Relaxed structures: CsW2O6

In CsW2O6, a fraction x of the Cs atoms was replaced by Rb. Every composition used one cell of 18 atoms with 2 of these sites, and the atoms and the lattice relaxed.

CsW2O6 (Fd-3m), unstable to distortion according to a learned potential, relaxed in PBE (VASP):
{"group": "Fd-3m", "origin": 2, "cell": {"a": 10.445}, "sites": [["Cs", "8b", 0.125, 0.125, 0.625], ["O", "48f", 0.0594, 0.375, 0.375], ["W", "16c", 0, 0, 0]]}

CsRbW4O12 (F-43m), unstable to distortion according to a learned potential, relaxed in PBE (VASP):
{"group": "F-43m", "cell": {"a": 10.429}, "sites": [["Cs", "4d", 0.25, 0.25, 0.75], ["O", "24f", 0, 0, 0.3146], ["O", "24g", 0.0655, 0.25, 0.25], ["Rb", "4a", 0, 0, 0], ["W", "16e", 0.125, 0.125, 0.375]]}

RbW2O6 (Fd-3m), unstable to distortion according to a learned potential, relaxed in PBE (VASP):
{"group": "Fd-3m", "origin": 2, "cell": {"a": 10.412}, "sites": [["O", "48f", 0.0605, 0.375, 0.375], ["Rb", "8b", 0.125, 0.125, 0.625], ["W", "16c", 0, 0, 0]]}
